Relaxed structures: GdNbO4

In GdNbO4, one Nb atom in 4 was replaced by Mg, Te or Au. All runs used one cell of 24 atoms, in which the atoms and the lattice relaxed.

Mg substituting for Nb in GdNbO4 (C2/c), 1 in 4, spin-polarized, relaxed in PBEsol:
24
Lattice="-0.156 -5.4673 -3.8663 -0.156 5.4673 -3.8663 7.0167 0 -0.0236" pbc="T T T"
O 4.265 -0.344 -6.943
Mg 2.358 1.034 -6.775
O 0.451 -0.344 -6.607
O 2.082 -2.346 -5.184
O 5.512 3.193 -5.232
Gd 4.207 -1.394 -4.854
Nb 0.768 -1.066 -4.875
O 2.456 0.233 -4.911
Gd 0.666 4.073 -4.83
O 5.853 0.367 -4.695
O 6.377 -2.274 -4.475
O 2.79 3.121 -4.5
O 3.977 -3.113 -3.325
O 0.393 2.305 -3.263
O 0.784 -0.33 -3.042
Gd 6.023 -3.992 -2.92
Nb 6.023 1.117 -2.92
Gd 2.514 1.363 -2.909
O 4.245 -0.33 -2.775
O 4.635 2.305 -2.555
O 1.052 -3.113 -2.493
O 6.193 0.367 -1.146
Nb 4.261 -1.066 -0.942
O 2.573 0.233 -0.906

Mg substituting for Nb in GdNbO4 (C2/c), 1 in 4, spin-polarized, relaxed in r2SCAN:
24
Lattice="-0.1935 -5.553 -3.8739 -0.1935 5.553 -3.8739 7.098 0 0.0411" pbc="T T T"
O 4.231 -0.346 -6.915
Mg 2.323 0.996 -6.764
O 0.415 -0.346 -6.613
O 2.046 -2.362 -5.188
O 5.541 3.276 -5.194
Nb 0.716 -1.12 -4.89
O 2.442 0.249 -4.897
Gd 4.199 -1.396 -4.823
Gd 0.64 4.157 -4.831
O 5.836 0.406 -4.627
O 2.793 3.191 -4.466
O 6.397 -2.277 -4.419
O 3.957 -3.194 -3.297
O 0.368 2.329 -3.286
O 0.796 -0.357 -3.081
Gd 6.066 -4.083 -2.87
Nb 6.066 1.171 -2.87
Gd 2.517 1.396 -2.89
O 4.237 -0.357 -2.699
O 1.076 -3.194 -2.483
O 4.666 2.329 -2.494
O 6.296 0.406 -1.112
Nb 4.317 -1.12 -0.89
O 2.591 0.249 -0.883

Mg substituting for Nb in GdNbO4 (C2/c), 1 in 4, spin-polarized, relaxed in HSE06:
24
Lattice="-0.208 -5.5783 -3.8692 -0.208 5.5783 -3.8692 7.1017 0 0.0673" pbc="T T T"
O 4.196 -0.349 -6.894
Mg 2.299 0.978 -6.746
O 0.403 -0.349 -6.598
O 2.025 -2.353 -5.173
O 5.522 3.309 -5.165
Nb 0.691 -1.134 -4.884
O 2.434 0.255 -4.877
Gd 4.193 -1.397 -4.803
Gd 0.613 4.181 -4.82
O 5.81 0.414 -4.59
O 6.386 -2.27 -4.39
O 2.781 3.226 -4.45
O 3.94 -3.223 -3.285
O 0.346 2.323 -3.287
O 0.801 -0.359 -3.098
Gd 2.507 1.416 -2.877
Gd 6.058 -4.116 -2.843
Nb 6.058 1.172 -2.843
O 4.214 -0.359 -2.655
O 1.074 -3.223 -2.469
O 4.668 2.323 -2.466
O 6.306 0.414 -1.096
Nb 4.324 -1.134 -0.87
O 2.58 0.255 -0.876

Te substituting for Nb in GdNbO4 (C2/c), 1 in 4, spin-polarized, relaxed in PBEsol:
24
Lattice="-0.1843 -5.5227 -3.8841 -0.1843 5.5227 -3.8841 7.0489 0 0.0278" pbc="T T T"
O 4.206 -0.374 -6.971
Te 2.321 1.096 -6.787
O 0.436 -0.374 -6.602
O 2.045 -2.288 -5.204
O 5.584 3.201 -5.199
O 2.505 0.348 -4.92
Gd 0.65 4.083 -4.853
Gd 4.176 -1.44 -4.836
Nb 0.633 -1.144 -4.821
O 5.842 0.347 -4.658
O 6.29 -2.321 -4.463
O 2.781 3.234 -4.485
O 0.369 2.309 -3.267
O 3.916 -3.172 -3.227
O 0.805 -0.347 -3.073
Gd 6.03 -4.1 -2.889
Nb 6.03 1.124 -2.889
Gd 2.505 1.475 -2.903
O 4.205 -0.347 -2.732
O 1.094 -3.172 -2.578
O 4.642 2.309 -2.539
O 6.218 0.347 -1.12
Nb 4.377 -1.144 -0.985
O 2.505 0.348 -0.885

Te substituting for Nb in GdNbO4 (C2/c), 1 in 4, spin-polarized, relaxed in r2SCAN:
24
Lattice="-0.1796 -5.5708 -3.8843 -0.1796 5.5708 -3.8843 7.1371 0 0.0151" pbc="T T T"
O 4.333 -0.404 -7.004
Te 2.362 1.127 -6.792
O 0.391 -0.404 -6.58
O 2.082 -2.28 -5.213
O 5.671 3.226 -5.213
O 2.605 0.397 -4.947
Gd 0.669 4.133 -4.856
Gd 4.235 -1.438 -4.844
Nb 0.635 -1.187 -4.828
O 5.892 0.358 -4.64
O 6.37 -2.345 -4.471
O 2.821 3.291 -4.486
O 0.381 2.321 -3.266
O 3.953 -3.225 -3.234
O 0.853 -0.364 -3.109
Gd 6.11 -4.157 -2.9
Nb 6.11 1.164 -2.9
Gd 2.542 1.485 -2.908
O 4.23 -0.364 -2.706
O 1.13 -3.225 -2.581
O 4.702 2.321 -2.55
O 6.329 0.358 -1.16
Nb 4.448 -1.187 -0.987
O 2.478 0.397 -0.868

Au substituting for Nb in GdNbO4 (C2/c), 1 in 4, spin-polarized, relaxed in PBEsol:
24
Lattice="-0.216 -5.461 -3.9425 -0.216 5.461 -3.9425 6.9415 0 0.0918" pbc="T T T"
O 3.901 -0.364 -6.997
Au 2.225 0.879 -6.865
O 0.549 -0.364 -6.733
O 1.957 -2.24 -5.268
O 5.448 3.177 -5.24
Gd 0.637 3.989 -4.975
O 2.35 0.428 -4.912
Gd 4.029 -1.472 -4.812
Nb 0.592 -1.075 -4.848
O 5.78 0.335 -4.691
O 6.159 -2.284 -4.455
O 2.709 3.221 -4.519
O 0.314 2.315 -3.303
O 3.828 -3.207 -3.237
O 0.76 -0.345 -3.071
Gd 5.912 -4.041 -2.877
Nb 5.912 1.09 -2.877
Gd 2.441 1.509 -2.922
O 4.122 -0.345 -2.774
O 1.054 -3.207 -2.608
O 4.568 2.315 -2.541
O 6.044 0.335 -1.063
Nb 4.29 -1.075 -0.997
O 2.532 0.428 -0.933

Au substituting for Nb in GdNbO4 (C2/c), 1 in 4, spin-polarized, relaxed in r2SCAN:
24
Lattice="-0.2208 -5.5017 -3.9559 -0.2208 5.5017 -3.9559 6.993 0 0.0977" pbc="T T T"
O 3.928 -0.367 -7.026
Au 2.236 0.883 -6.886
O 0.544 -0.367 -6.746
O 1.965 -2.246 -5.282
O 5.48 3.212 -5.249
Gd 0.638 4.027 -4.989
Nb 0.593 -1.092 -4.867
O 2.385 0.434 -4.933
Gd 4.055 -1.474 -4.827
O 5.812 0.346 -4.691
O 6.205 -2.29 -4.469
O 2.728 3.256 -4.534
O 0.312 2.323 -3.312
O 3.847 -3.244 -3.244
O 0.767 -0.359 -3.094
Gd 5.953 -4.074 -2.881
Nb 5.953 1.109 -2.881
Gd 2.457 1.515 -2.93
O 4.146 -0.359 -2.767
O 1.067 -3.244 -2.616
O 4.602 2.323 -2.549
O 6.094 0.346 -1.071
Nb 4.32 -1.092 -0.994
O 2.529 0.434 -0.928

Au substituting for Nb in GdNbO4 (C2/c), 1 in 4, spin-polarized, relaxed in r2SCANh:
24
Lattice="-0.2237 -5.4905 -3.9479 -0.2237 5.4905 -3.9479 6.9788 0 0.1033" pbc="T T T"
O 3.909 -0.367 -7.009
Au 2.226 0.876 -6.87
O 0.542 -0.367 -6.731
O 1.955 -2.235 -5.27
O 5.462 3.208 -5.234
Gd 0.632 4.019 -4.979
Nb 0.588 -1.087 -4.857
O 2.375 0.44 -4.929
Gd 4.043 -1.472 -4.813
O 5.8 0.345 -4.676
O 6.192 -2.282 -4.455
O 2.72 3.255 -4.523
O 0.306 2.314 -3.304
O 3.829 -3.246 -3.231
O 0.761 -0.358 -3.089
Gd 5.939 -4.066 -2.87
Nb 5.939 1.105 -2.87
Gd 2.449 1.512 -2.922
O 4.138 -0.358 -2.755
O 1.07 -3.246 -2.613
O 4.593 2.314 -2.54
O 6.077 0.345 -1.065
Nb 4.311 -1.087 -0.987
O 2.524 0.44 -0.915

Au substituting for Nb in GdNbO4 (C2/c), 1 in 4, spin-polarized, relaxed in HSE06:
24
Lattice="-0.2283 -5.5062 -3.9496 -0.2283 5.5062 -3.9496 6.9739 0 0.1118" pbc="T T T"
O 3.891 -0.368 -7.007
Au 2.216 0.872 -6.87
O 0.541 -0.368 -6.733
O 1.943 -2.23 -5.269
O 5.445 3.231 -5.23
Gd 0.625 4.024 -4.984
Nb 0.582 -1.08 -4.86
O 2.363 0.445 -4.933
Gd 4.034 -1.482 -4.806
O 5.793 0.347 -4.669
O 2.717 3.276 -4.521
O 6.188 -2.275 -4.448
O 0.298 2.307 -3.308
O 3.819 -3.27 -3.228
O 0.755 -0.362 -3.09
Gd 5.931 -4.073 -2.864
Nb 5.931 1.1 -2.864
Gd 2.444 1.519 -2.92
O 4.133 -0.362 -2.751
O 1.069 -3.27 -2.612
O 4.59 2.307 -2.533
O 6.068 0.347 -1.06
Nb 4.306 -1.08 -0.981
O 2.525 0.445 -0.908
